Relaxed structures from a DFT study of interstitial Ti in InSb (F-43m)

They can include metastable forms and reference structures, such as a clean host or a free molecule. Learned potentials proposed many of the starting structures, and made any amorphous part.

A periodic cell (In64Sb64Ti, charge +3, atomic moments summing to 0.9 μB), relaxed in r2SCAN+rVV10:
129
Lattice="-13.0415 0 13.0415 0 13.0415 13.0415 -13.0415 13.0415 0" pbc="T T T"
In -3.272 3.274 0.007
In -6.464 6.485 0.05
In -0.096 0.115 0.085
In -9.788 9.805 0.129
In -6.506 3.274 3.25
In -3.261 0.019 3.258
In -0.015 3.275 3.267
In -9.771 6.522 3.289
In -3.261 6.504 3.257
In -13.036 9.792 3.287
In -6.516 9.779 3.296
In -9.785 13.043 3.291
Sb -4.897 4.899 4.898
Sb -8.154 8.158 4.905
Sb -11.407 11.411 4.904
Sb -14.667 14.673 4.895
In -6.424 0.118 6.423
In -0.072 6.472 6.448
In -9.776 3.297 6.523
In -3.25 3.276 6.507
In -13.036 6.535 6.527
In -6.524 6.529 6.526
In -16.276 9.791 6.524
In -9.78 9.787 6.535
In -3.295 9.781 6.521
In -13.041 13.042 6.521
In -6.529 13.046 6.53
In -9.789 16.277 6.522
Sb -8.154 4.908 8.155
Sb -11.409 8.157 8.151
Sb -4.904 8.159 8.156
Sb -14.658 11.411 8.153
Sb -8.151 11.417 8.15
Sb -17.911 14.697 8.186
Sb -11.408 14.659 8.152
Sb -14.67 17.938 8.181
In -9.782 0.133 9.778
In -13.041 3.296 9.785
In -6.523 3.296 9.779
In -16.274 6.52 9.789
In -9.78 6.542 9.781
In -3.286 6.529 9.777
In -19.434 9.804 9.769
In -13.026 9.786 9.78
In -6.535 9.788 9.78
In -0.124 9.808 9.785
In -16.271 13.041 9.779
In -9.78 13.032 9.78
In -3.291 13.044 9.785
In -13.037 16.278 9.774
In -6.517 16.278 9.79
In -9.782 19.442 9.778
Sb -11.406 4.907 11.405
Sb -14.658 8.157 11.404
Sb -8.149 8.157 11.409
Sb -17.904 11.439 11.443
Sb -11.409 11.416 11.408
Sb -4.902 11.411 11.407
Sb -21.168 14.7 11.439
Sb -14.671 14.678 11.421
Sb -8.152 14.66 11.406
Sb -17.931 17.94 11.423
Sb -11.43 17.91 11.438
Sb -14.689 21.181 11.433
In -9.787 3.296 13.041
In -13.039 6.527 13.034
In -6.524 6.537 13.037
In -16.267 9.777 13.045
In -9.781 9.786 13.024
In -3.286 9.795 13.04
In -13.03 13.045 13.031
In -6.519 13.044 13.037
In -16.296 16.314 13.043
In -9.766 16.278 13.044
In -19.544 13.065 13.061
In -13.044 19.563 13.051
Sb -14.666 4.898 14.661
Sb -17.922 8.182 14.682
Sb -11.407 8.158 14.654
Sb -21.159 11.441 14.702
Sb -14.668 11.434 14.667
Sb -8.152 11.412 14.654
Sb -24.422 14.694 14.689
Sb -17.92 14.692 14.682
Sb -11.419 14.68 14.67
Sb -4.894 14.673 14.665
Sb -21.18 17.94 14.669
Sb -14.673 17.94 14.676
Sb -8.17 17.939 14.671
Sb -17.928 21.19 14.672
Sb -11.427 21.175 14.699
Sb -14.675 24.433 14.678
In -9.788 6.527 16.272
In -13.041 9.78 16.265
In -6.523 9.793 16.272
In -16.299 13.05 16.303
In -9.773 13.044 16.267
In -19.562 16.313 16.306
In -13.038 16.314 16.299
In -16.298 19.573 16.304
Sb -14.685 8.191 17.917
Sb -17.933 11.435 17.935
Sb -11.437 11.443 17.902
Sb -21.183 14.678 17.931
Sb -14.679 14.694 17.922
Sb -8.184 14.697 17.912
Sb -24.424 17.937 17.929
Sb -17.925 17.939 17.926
Sb -11.421 17.94 17.934
Sb -21.173 21.179 17.909
Sb -14.669 21.192 17.933
Sb -17.924 24.431 17.924
In -9.774 9.807 19.44
In -13.056 13.067 19.543
In -16.304 16.313 19.563
In -19.554 19.56 19.553
Sb -14.697 11.445 21.161
Sb -17.93 14.678 21.182
Sb -11.437 14.703 21.167
Sb -21.166 17.909 21.169
Sb -14.668 17.939 21.181
Sb -24.437 21.215 21.213
Sb -17.906 21.172 21.172
Sb -21.183 24.466 21.2
Ti -22.833 22.869 22.809
Sb -14.693 14.698 24.417
Sb -17.932 17.937 24.428
Sb -21.211 21.225 24.437
Sb -24.445 24.46 24.464

A periodic cell (In64Sb64Ti, charge +2, atomic moments summing to 1.6 μB), relaxed in r2SCAN+rVV10:
129
Lattice="-13.0415 0 13.0415 0 13.0415 13.0415 -13.0415 13.0415 0" pbc="T T T"
In -0.016 0.016 0.015
In -3.245 3.251 0.016
In -3.244 0.015 3.245
In -0.013 3.252 3.246
In -6.508 3.268 3.261
In -9.779 6.525 3.268
In -3.261 6.518 3.264
In -6.53 9.774 3.274
In -9.799 13.031 3.266
Sb -4.894 4.903 4.894
Sb -8.154 8.147 4.895
Sb -11.415 11.387 4.887
Sb -14.668 14.675 4.894
In -6.501 0.025 6.501
In -9.781 3.288 6.521
In -3.261 3.269 6.507
In -13.034 6.525 6.523
In -6.523 6.527 6.522
In -9.782 9.771 6.52
In -3.274 9.774 6.528
In -13.034 13.033 6.503
In -6.528 13.021 6.528
Sb -11.406 8.147 8.147
Sb -14.664 11.399 8.148
Sb -11.389 14.661 8.141
Sb -14.676 17.947 8.149
Sb -8.151 4.907 8.15
Sb -4.896 8.148 8.153
Sb -8.151 11.391 8.151
Sb -17.937 14.692 8.156
In -16.296 13.046 9.747
In -13.089 16.244 9.729
In -9.801 0.025 9.8
In -13.041 3.268 9.793
In -6.522 3.287 9.779
In -16.304 6.508 9.799
In -9.78 6.527 9.778
In -3.268 6.526 9.777
In -13.027 9.774 9.772
In -6.521 9.771 9.78
In -19.498 9.869 9.846
In -9.774 13.021 9.774
In -3.266 13.033 9.797
In -9.952 19.459 9.953
Sb -11.408 4.902 11.406
Sb -8.148 8.147 11.405
Sb -14.662 8.152 11.398
Sb -11.406 11.404 11.406
Sb -4.888 11.389 11.412
Sb -14.684 14.649 11.415
Sb -21.186 14.692 11.405
Sb -8.141 14.662 11.39
Sb -17.929 17.941 11.412
Sb -14.666 21.184 11.4
Sb -17.881 11.442 11.465
Sb -11.508 17.793 11.505
In -9.795 3.268 13.039
In -19.546 6.509 13.039
In -13.037 6.518 13.039
In -6.524 6.524 13.031
In -9.773 9.774 13.027
In -19.598 13.047 13.049
In -13.035 13.021 13.032
In -6.503 13.033 13.035
In -16.316 16.295 13.028
In -16.297 22.813 13.044
In -9.808 22.841 13.034
In -16.282 9.741 13.062
In -9.731 16.248 13.084
In -13.07 19.571 13.068
Sb -14.67 4.903 14.672
Sb -17.945 8.152 14.681
Sb -11.397 8.153 14.664
Sb -21.196 11.397 14.677
Sb -14.675 11.41 14.669
Sb -8.148 11.399 14.665
Sb -17.929 14.65 14.661
Sb -24.449 14.674 14.674
Sb -11.418 14.652 14.679
Sb -4.894 14.674 14.669
Sb -21.194 17.946 14.665
Sb -14.674 17.901 14.671
Sb -8.15 17.945 14.677
Sb -17.942 21.184 14.675
Sb -11.402 21.183 14.666
Sb -14.672 24.444 14.671
In -9.796 6.51 16.307
In -13.065 9.745 16.278
In -16.311 13.022 16.308
In -9.747 13.05 16.29
In -19.615 16.246 16.256
In -13.031 16.296 16.313
In -16.277 19.571 16.275
In -19.537 22.842 16.307
In -13.048 22.812 16.296
Sb -17.842 17.796 17.838
Sb -14.678 8.154 17.946
Sb -17.937 11.405 17.937
Sb -11.465 11.448 17.876
Sb -14.664 14.651 17.925
Sb -8.157 14.691 17.938
Sb -24.463 17.926 17.92
Sb -11.415 17.94 17.928
Sb -14.678 21.183 17.941
Sb -17.923 24.476 17.922
Sb -21.203 14.66 17.953
Sb -21.173 21.174 17.967
In -19.388 19.465 19.398
In -13.034 6.511 19.546
In -9.845 9.878 19.493
In -16.307 22.843 19.536
In -13.052 13.05 19.594
In -16.259 16.248 19.61
In -22.826 16.333 19.557
Sb -14.677 11.399 21.194
Sb -17.954 14.663 21.202
Sb -11.406 14.691 21.186
Sb -14.668 17.945 21.193
Sb -21.193 18.039 21.193
Ti -21.204 21.062 21.185
Sb -24.414 21.175 21.209
Sb -17.961 21.178 21.179
Sb -21.191 24.461 21.194
In -19.555 16.334 22.83
In -26.075 22.842 22.845
Sb -14.674 14.674 24.449
Sb -21.211 21.174 24.419
Sb -17.918 17.926 24.468
Sb -24.462 24.477 24.462

A periodic cell (In64Sb64Ti, charge +2, atomic moments summing to 1.6 μB), relaxed in r2SCAN+rVV10:
129
Lattice="-13.0415 0 13.0415 0 13.0415 13.0415 -13.0415 13.0415 0" pbc="T T T"
In -6.529 6.524 0.035
In -6.526 3.29 3.25
In -9.792 13.053 3.279
In -12.993 16.255 3.3
Ti -4.842 8.11 4.829
Sb -4.865 4.978 4.863
Sb -8.133 8.151 4.892
Sb -11.419 11.411 4.887
Sb -14.687 14.676 4.893
In -3.254 3.29 6.524
In -0.027 6.523 6.522
In -9.794 9.801 6.54
In -13.051 13.042 6.528
In -6.542 13.053 6.54
In -9.786 16.31 6.526
In -6.629 6.458 6.63
Sb -4.886 8.148 8.133
Sb -11.421 8.156 8.149
Sb -14.676 11.406 8.147
Sb -17.922 14.672 8.134
Sb -11.409 14.668 8.145
Sb -8.198 4.808 8.198
Sb -8.159 11.42 8.156
Sb -14.651 17.919 8.162
In -9.78 6.548 9.775
In -13.058 9.788 9.791
In -6.539 9.8 9.783
In -16.292 13.039 9.776
In -9.788 13.049 9.792
In -3.282 13.049 9.783
In -19.522 16.272 9.804
In -13.023 16.283 9.796
In -6.529 16.314 9.788
In -16.275 19.541 9.78
In -9.777 19.549 9.775
In -13.011 22.784 9.806
Sb -11.389 4.884 11.382
Sb -14.695 8.158 11.423
Sb -8.144 8.151 11.412
Sb -17.925 11.401 11.41
Sb -11.409 11.405 11.41
Sb -4.886 11.406 11.411
Sb -21.2 14.674 11.406
Sb -14.678 14.674 11.414
Sb -8.143 14.669 11.413
Sb -17.927 17.942 11.412
Sb -11.409 17.935 11.413
Sb -14.674 21.189 11.418
In -9.775 3.27 13.04
In -12.989 6.555 12.983
In -9.784 9.782 13.046
In -6.522 13.039 13.046
In -0.007 13.035 13.042
In -19.53 13.069 13.01
In -13.024 13.055 13.026
In -16.297 16.306 13.046
In -9.794 16.282 13.029
In -3.301 16.253 12.987
In -13.044 19.549 13.048
In -19.556 19.567 13.046
In -16.305 22.817 13.047
In -9.813 22.785 13.008
In -16.303 9.794 13.074
Sb -14.541 4.759 14.539
Sb -21.254 11.466 14.583
Sb -11.419 8.156 14.684
Sb -14.661 11.432 14.66
Sb -8.143 11.402 14.665
Sb -24.44 14.661 14.655
Sb -17.936 14.68 14.68
Sb -11.413 14.672 14.683
Sb -4.894 14.676 14.685
Sb -21.192 17.938 14.667
Sb -14.677 17.934 14.678
Sb -8.169 17.922 14.659
Sb -17.93 21.192 14.676
Sb -11.419 21.194 14.68
Sb -14.673 24.451 14.668
Sb -17.91 8.137 14.762
In -16.124 6.352 16.124
In -19.681 9.904 16.24
In -9.774 6.525 16.297
In -13.068 9.794 16.292
In -16.286 13.049 16.284
In -9.77 13.034 16.285
In -19.566 16.316 16.305
In -13.048 16.305 16.3
In -9.786 19.546 16.284
In -16.304 19.563 16.306
In -19.559 22.821 16.301
In -13.055 22.823 16.307
In -16.3 26.076 16.297
Sb -14.753 8.134 17.902
Sb -17.93 11.4 17.933
Sb -11.407 11.401 17.92
Sb -21.192 14.681 17.929
Sb -14.682 14.678 17.936
Sb -8.132 14.671 17.918
Sb -17.936 17.939 17.934
Sb -11.418 17.944 17.933
Sb -24.457 17.953 17.934
Sb -21.191 21.196 17.927
Sb -14.679 21.196 17.934
Sb -17.93 24.453 17.925
In -13.009 13.067 19.524
In -9.802 16.274 19.518
In -16.31 16.315 19.563
In -19.564 19.57 19.561
In -13.055 19.568 19.563
In -22.815 22.821 19.557
In -16.31 22.823 19.562
In -19.556 26.076 19.555
In -16.237 9.896 19.672
Sb -14.587 11.465 21.247
Sb -17.934 14.68 21.191
Sb -11.407 14.675 21.192
Sb -21.188 17.933 21.185
Sb -14.679 17.939 21.194
Sb -24.449 21.186 21.178
Sb -17.94 21.199 21.194
Sb -21.188 24.454 21.184
In -9.773 13.038 22.808
In -13.045 16.309 22.808
In -16.309 19.57 22.816
In -19.568 22.826 22.82
Sb -14.659 14.66 24.432
Sb -24.451 24.465 24.446
Sb -17.939 17.955 24.461
Sb -21.183 21.183 24.451

A periodic cell (In27Sb27Ti, charge +1, atomic moments summing to 2.1 μB), relaxed in r2SCAN+rVV10:
55
Lattice="9.7811 0 -9.7811 0 9.7811 -9.7811 9.7811 9.7811 0" pbc="T T T"
In 13.043 13.007 -19.479
Sb 17.887 17.958 -17.974
Sb 11.337 11.397 -17.93
Sb 14.652 14.692 -17.911
In 9.749 13.034 -16.271
In 16.232 12.999 -16.304
In 13.03 16.302 -16.26
In 16.286 19.553 -16.287
Sb 11.4 8.13 -14.738
Sb 8.118 11.399 -14.653
Sb 11.392 14.658 -14.662
Sb 17.935 14.67 -14.734
Sb 14.631 11.383 -14.646
Sb 14.677 17.924 -14.648
In 9.803 9.804 -13.063
In 13.007 13.028 -13.031
In 16.281 16.276 -13.016
In 13.021 19.541 -13.038
Ti 9.746 6.497 -12.947
Sb 11.41 4.858 -11.387
Sb 14.64 8.149 -11.406
Sb 8.096 8.198 -11.356
Sb 4.834 11.432 -11.426
Sb 11.401 11.392 -11.392
Sb 17.888 11.418 -11.43
Sb 14.665 14.64 -11.419
Sb 8.128 14.663 -11.411
Sb 11.384 17.919 -11.422
In 13.029 9.772 -9.758
In 9.755 13.032 -9.793
In 16.284 13.032 -9.767
In 13.039 16.299 -9.823
In 9.741 6.531 -9.705
In 6.44 9.88 -9.719
Sb 4.879 8.123 -8.168
Sb 11.43 14.647 -8.197
Sb 8.123 4.872 -8.131
Sb 11.413 8.143 -8.125
Sb 8.159 11.419 -8.12
Sb 14.659 11.399 -8.136
In 9.758 16.285 -6.663
In 3.274 9.812 -6.584
In 6.5 6.513 -6.515
In 9.764 9.756 -6.505
In 13.016 13.025 -6.519
Sb 4.866 4.873 -4.904
Sb 8.126 8.133 -4.888
Sb 11.4 11.392 -4.894
In 6.495 3.264 -3.252
In 3.283 6.513 -3.277
In 9.757 6.504 -3.262
In 6.499 9.755 -3.261
In 9.76 12.996 -3.274
In 6.492 6.506 -0.014
In 9.751 9.783 -0.045

A periodic cell (In27Sb27Ti, charge +1, atomic moments summing to 2.1 μB), relaxed in r2SCAN+rVV10:
55
Lattice="9.7811 0 -9.7811 0 9.7811 -9.7811 9.7811 9.7811 0" pbc="T T T"
Sb 11.438 11.392 -17.965
Sb 14.524 14.869 -17.862
Sb 17.937 17.931 -17.949
In 9.796 13.008 -16.346
Sb 14.65 11.394 -14.764
Sb 11.39 8.083 -14.718
Sb 8.19 11.35 -14.726
Sb 17.865 14.613 -14.747
Sb 11.317 14.627 -14.611
Sb 14.667 17.943 -14.647
In 9.783 9.715 -13.078
In 6.58 12.996 -13.129
In 13.067 13.016 -13.091
In 19.516 13.051 -13.071
In 16.27 16.236 -13.078
Sb 8.176 8.046 -11.472
Sb 14.645 8.147 -11.493
Sb 4.958 11.322 -11.473
Sb 11.459 11.336 -11.499
Sb 11.417 4.832 -11.43
Sb 17.914 11.396 -11.448
Sb 8.116 14.624 -11.357
Sb 14.656 14.63 -11.427
Sb 11.393 17.912 -11.387
In 9.916 12.988 -9.854
In 9.79 6.449 -9.794
In 16.217 6.609 -9.76
In 6.555 9.615 -9.818
In 13.057 9.749 -9.804
In 19.545 9.797 -9.801
In 3.286 13.045 -9.761
In 16.298 13.01 -9.802
In 13.038 16.26 -9.799
Ti 6.33 13.036 -9.69
Sb 8.195 11.358 -8.267
Sb 8.145 4.847 -8.168
Sb 4.888 8.089 -8.16
Sb 11.356 8.164 -8.199
Sb 14.665 11.384 -8.176
Sb 11.414 14.648 -8.154
In 3.238 9.721 -6.554
In 6.432 13.034 -6.633
In 9.734 16.249 -6.552
In 6.516 6.459 -6.532
In 9.774 9.761 -6.496
In 16.281 9.759 -6.544
In 13.054 13.014 -6.541
In 12.838 6.646 -6.36
Sb 4.888 4.849 -4.891
Sb 8.1 8.134 -4.915
Sb 11.383 11.433 -4.912
In 3.235 6.474 -3.285
In 6.494 9.803 -3.31
In 12.956 9.761 -3.294
In 9.722 6.558 -3.236

A periodic cell (In27Sb27Ti, charge +3, net moment 1 μB), relaxed in HSE06:
55
Lattice="9.7811 0 -9.7811 0 9.7811 -9.7811 9.7811 9.7811 0" pbc="T T T"
Sb 11.448 11.421 -17.9
Sb 14.67 14.659 -17.938
Sb 17.915 17.878 -17.925
In 9.792 6.533 -16.267
In 13.02 9.756 -16.267
In 16.286 13.059 -16.289
Sb 14.678 11.397 -14.69
Sb 17.931 14.66 -14.676
Sb 14.659 17.923 -14.668
Sb 11.412 8.136 -14.646
Sb 8.162 11.423 -14.607
Sb 11.436 14.691 -14.624
In 9.782 3.276 -13.028
In 13.025 6.498 -13.031
In 6.632 6.556 -13.028
In 9.796 9.759 -13.034
In 16.263 9.755 -13.037
In 13.031 12.912 -13.027
Ti 13.036 16.35 -13.022
Sb 17.896 11.414 -11.46
Sb 11.4 4.885 -11.408
Sb 14.648 8.131 -11.426
Sb 8.16 8.188 -11.361
Sb 4.912 11.432 -11.364
Sb 11.378 11.394 -11.374
Sb 8.131 14.66 -11.386
Sb 14.627 14.677 -11.436
Sb 11.389 17.925 -11.402
In 13.02 3.279 -9.785
In 9.788 6.507 -9.792
In 16.266 6.527 -9.798
In 13.043 9.75 -9.801
In 9.782 13.063 -9.769
In 9.674 0.122 -9.672
In 6.572 3.23 -9.708
In 6.54 9.815 -9.744
In 3.256 6.562 -9.645
Sb 11.364 8.182 -8.167
Sb 14.607 11.416 -8.162
Sb 8.143 4.939 -8.138
Sb 4.923 8.192 -8.116
Sb 8.148 11.461 -8.136
Sb 11.394 14.665 -8.124
In 6.608 0.122 -6.602
In 9.724 3.241 -6.556
In 13.034 6.555 -6.635
In 3.259 3.278 -6.49
In 6.49 6.505 -6.49
In 9.758 9.809 -6.533
Sb 4.876 4.888 -4.872
Sb 8.121 8.186 -4.925
Sb 11.376 11.423 -4.904
In 6.498 3.28 -3.251
In 3.257 0.131 -3.239
In 9.646 6.559 -3.248

A periodic cell (In27Sb27Ti, charge +2, net moment 2 μB), relaxed in HSE06:
55
Lattice="9.7811 0 -9.7811 0 9.7811 -9.7811 9.7811 9.7811 0" pbc="T T T"
Sb 11.451 11.432 -17.902
Sb 14.678 14.666 -17.935
Sb 17.918 17.935 -17.92
In 9.776 6.539 -16.287
In 13.029 9.756 -16.275
In 16.293 13.049 -16.293
Sb 11.405 8.14 -14.656
Sb 14.681 11.393 -14.682
Sb 11.408 14.661 -14.659
Sb 17.936 14.663 -14.68
Sb 14.706 17.97 -14.704
Sb 8.165 11.438 -14.612
In 6.593 6.545 -13.058
In 9.788 3.276 -13.034
In 13.032 6.516 -13.031
In 9.784 9.756 -13.032
In 16.277 9.758 -13.027
In 13.035 12.931 -13.029
Ti 13.032 16.331 -13.029
Sb 11.407 4.893 -11.408
Sb 14.654 8.142 -11.407
Sb 8.146 8.165 -11.381
Sb 4.897 11.416 -11.386
Sb 11.381 11.393 -11.384
Sb 17.896 11.436 -11.447
Sb 8.128 14.665 -11.384
Sb 14.659 14.657 -11.405
Sb 11.352 17.968 -11.357
In 13.038 3.279 -9.788
In 9.789 6.517 -9.789
In 16.287 6.54 -9.776
In 6.522 9.794 -9.757
In 13.033 9.759 -9.784
In 9.772 13.049 -9.771
In 9.696 0.133 -9.695
In 6.556 3.24 -9.717
In 3.219 6.552 -9.689
Sb 14.611 11.434 -8.16
Sb 8.143 4.934 -8.138
Sb 4.899 8.165 -8.132
Sb 11.38 8.167 -8.149
Sb 8.143 11.43 -8.14
Sb 11.384 14.665 -8.129
In 6.584 0.136 -6.579
In 9.731 3.238 -6.557
In 13.063 6.556 -6.593
In 3.244 3.28 -6.491
In 6.494 6.518 -6.491
In 9.761 9.794 -6.518
Sb 4.874 4.894 -4.875
Sb 8.133 8.165 -4.897
Sb 11.387 11.414 -4.894
In 3.249 0.069 -3.245
In 6.494 3.28 -3.245
In 9.691 6.545 -3.224

A periodic cell (In27Sb27Ti, charge +1, net moment 3 μB), relaxed in HSE06:
55
Lattice="9.7811 0 -9.7811 0 9.7811 -9.7811 9.7811 9.7811 0" pbc="T T T"
Sb 11.388 11.449 -17.96
Sb 14.642 14.725 -17.953
Sb 17.909 17.967 -17.967
In 9.759 6.575 -16.309
In 13.035 9.843 -16.317
In 16.277 13.111 -16.321
Sb 8.062 11.506 -14.752
Sb 11.4 8.216 -14.671
Sb 14.648 11.482 -14.703
Sb 11.383 14.738 -14.686
Sb 17.907 14.728 -14.693
Sb 14.632 17.968 -14.678
In 6.518 6.576 -13.055
In 16.255 9.839 -13.083
In 9.68 9.934 -13.143
In 13.023 13.099 -13.075
In 19.522 13.096 -13.07
Sb 11.385 4.948 -11.433
Sb 8.162 8.212 -11.415
Ti 11.388 8.233 -11.427
Sb 14.61 8.211 -11.447
Sb 4.86 11.448 -11.421
Sb 17.903 11.446 -11.444
Sb 11.383 11.466 -11.436
Sb 8.126 14.74 -11.432
Sb 14.638 14.737 -11.44
Sb 11.383 17.991 -11.432
In 16.266 13.086 -9.854
In 13.025 3.312 -9.79
In 3.232 6.58 -9.807
In 16.251 6.571 -9.808
In 6.511 9.838 -9.783
In 19.53 9.832 -9.803
In 9.742 13.098 -9.796
In 9.677 6.476 -9.712
In 13.084 9.931 -9.724
Sb 4.861 8.202 -8.179
Sb 11.371 8.208 -8.193
Sb 8.116 11.481 -8.165
Sb 11.378 14.737 -8.183
Sb 8.073 4.877 -8.128
Sb 14.695 11.505 -8.115
In 13.012 6.57 -6.554
In 9.732 9.839 -6.555
In 9.803 3.308 -6.538
In 6.494 6.604 -6.542
In 16.271 9.764 -6.541
In 12.956 13.088 -6.545
Sb 4.905 4.88 -4.964
Sb 8.123 8.206 -4.909
Sb 11.368 11.447 -4.907
In 3.315 6.482 -3.368
In 3.232 0.055 -3.28
In 9.755 6.586 -3.278
In 6.494 3.31 -3.231

A periodic cell (In27Sb27Ti, net moment 4 μB), relaxed in HSE06:
55
Lattice="9.7811 0 -9.7811 0 9.7811 -9.7811 9.7811 9.7811 0" pbc="T T T"
In 13.049 13.038 -19.535
Sb 11.417 11.408 -17.922
Sb 14.682 14.684 -17.891
Sb 17.94 17.949 -17.93
In 13.057 9.796 -16.29
In 9.804 13.046 -16.295
Sb 11.412 8.133 -14.694
Sb 8.143 11.426 -14.675
Sb 14.702 11.437 -14.654
Sb 11.439 14.699 -14.66
Ti 14.661 14.667 -14.675
Sb 17.903 14.668 -14.683
Sb 14.663 17.922 -14.672
In 9.775 9.768 -13.097
In 13.033 6.527 -13.036
In 6.589 6.6 -12.979
In 12.934 12.937 -12.985
In 19.539 13.027 -13.047
In 9.795 16.306 -13.012
Sb 14.649 14.672 -11.46
Sb 11.421 4.867 -11.42
Sb 14.688 8.129 -11.404
Sb 8.2 8.182 -11.365
Sb 11.367 11.338 -11.367
Sb 4.889 11.427 -11.421
Sb 17.93 11.409 -11.407
Sb 8.157 14.675 -11.401
Sb 11.403 17.957 -11.391
In 9.772 0.017 -9.774
In 9.784 6.456 -9.78
In 6.472 9.774 -9.789
In 13.099 9.779 -9.781
In 16.286 13.043 -9.814
In 9.788 13.06 -9.787
In 6.539 16.296 -9.758
In 13.022 16.295 -9.807
Sb 4.875 8.137 -8.154
Sb 11.359 8.206 -8.21
Sb 8.208 11.343 -8.203
Sb 11.421 14.667 -8.15
Sb 8.138 4.872 -8.145
Sb 14.679 11.431 -8.14
In 12.953 6.613 -6.607
In 6.602 12.943 -6.622
In 3.27 3.275 -6.513
In 6.529 6.533 -6.527
In 9.786 9.777 -6.471
In 16.301 9.775 -6.528
In 9.763 16.286 -6.547
Sb 4.897 4.91 -4.886
Sb 8.161 8.137 -4.875
Sb 11.426 11.427 -4.887
In 6.525 3.278 -3.258
In 13.026 9.775 -3.252
In 6.529 9.765 -3.249

A periodic cell (In27Sb27Ti, charge +4), relaxed in HSE06:
55
Lattice="9.7811 0 -9.7811 0 9.7811 -9.7811 9.7811 9.7811 0" pbc="T T T"
Sb 11.464 11.41 -17.905
Sb 14.672 14.658 -17.936
Sb 17.916 17.853 -17.925
In 9.798 6.525 -16.258
In 13.021 9.748 -16.251
In 16.286 13.057 -16.293
Sb 14.677 11.405 -14.692
Sb 17.928 14.658 -14.681
Sb 11.413 8.13 -14.643
Sb 8.158 11.413 -14.584
Sb 11.44 14.721 -14.618
Sb 14.618 17.899 -14.615
In 9.785 3.287 -13.033
In 6.668 6.561 -13.023
In 16.244 9.742 -13.047
In 9.815 9.754 -13.03
In 13.036 12.914 -13.027
Ti 13.03 16.313 -13.032
Sb 17.895 11.403 -11.489
Sb 11.4 4.883 -11.409
Sb 14.644 8.124 -11.428
Sb 8.171 8.201 -11.351
Sb 4.925 11.443 -11.351
Sb 11.383 11.404 -11.375
Sb 8.136 14.66 -11.382
Sb 14.617 14.724 -11.442
Sb 11.447 17.901 -11.439
In 13.021 3.287 -9.787
In 9.799 6.507 -9.799
In 16.257 6.519 -9.806
In 13.04 9.743 -9.817
In 9.786 13.063 -9.77
In 9.649 0.131 -9.66
In 6.6 3.177 -9.686
In 6.547 9.82 -9.737
In 3.259 6.566 -9.603
Sb 11.357 8.194 -8.174
Sb 14.589 11.405 -8.16
Sb 8.136 4.956 -8.143
Sb 4.934 8.205 -8.105
Sb 8.151 11.47 -8.137
Sb 11.391 14.661 -8.12
In 13.031 6.563 -6.663
In 6.627 0.129 -6.621
In 9.683 3.19 -6.593
In 3.258 3.284 -6.488
In 6.479 6.502 -6.478
In 9.752 9.813 -6.538
Sb 4.873 4.885 -4.869
Sb 8.117 8.192 -4.935
Sb 11.364 11.435 -4.918
In 3.256 0.191 -3.24
In 6.496 3.293 -3.246
In 3.242 6.493 -3.249
In 9.622 6.568 -3.246

A periodic cell (In27Sb27Ti, charge +3, net moment 1 μB), relaxed in DD-RSH-CAM:
55
Lattice="9.7811 0 -9.7811 0 9.7811 -9.7811 9.7811 9.7811 0" pbc="T T T"
Sb 11.451 11.421 -17.902
Sb 14.672 14.66 -17.938
Sb 17.917 17.879 -17.924
In 9.792 6.529 -16.267
In 13.023 9.755 -16.265
In 16.285 13.057 -16.288
Sb 14.676 11.399 -14.686
Sb 17.932 14.661 -14.677
Sb 14.662 17.929 -14.671
Sb 11.411 8.136 -14.647
Sb 8.16 11.422 -14.604
Sb 11.414 14.682 -14.647
In 9.783 3.278 -13.029
In 6.633 6.549 -13.028
In 13.027 6.503 -13.032
In 9.798 9.757 -13.033
In 16.261 9.754 -13.036
In 13.031 12.925 -13.029
Ti 13.043 16.359 -13.017
Sb 17.897 11.415 -11.46
Sb 11.402 4.888 -11.411
Sb 14.647 8.133 -11.421
Sb 8.159 8.188 -11.363
Sb 4.912 11.433 -11.366
Sb 11.381 11.398 -11.379
Sb 8.13 14.66 -11.386
Sb 14.644 14.669 -11.417
Sb 11.389 17.929 -11.398
In 13.022 3.281 -9.787
In 9.792 6.51 -9.795
In 16.266 6.525 -9.798
In 13.039 9.752 -9.803
In 9.782 13.06 -9.771
In 9.673 0.121 -9.671
In 6.579 3.22 -9.699
In 6.538 9.814 -9.744
In 3.255 6.553 -9.643
Sb 11.366 8.184 -8.165
Sb 14.605 11.416 -8.16
Sb 8.143 4.947 -8.137
Sb 4.92 8.191 -8.118
Sb 8.148 11.46 -8.135
Sb 11.391 14.664 -8.124
In 6.611 0.122 -6.604
In 9.716 3.229 -6.564
In 13.032 6.55 -6.634
In 3.257 3.28 -6.492
In 6.486 6.509 -6.486
In 9.758 9.807 -6.531
Sb 4.874 4.889 -4.872
Sb 8.122 8.185 -4.921
Sb 11.376 11.428 -4.907
In 6.496 3.282 -3.251
In 3.255 0.138 -3.243
In 9.648 6.551 -3.249
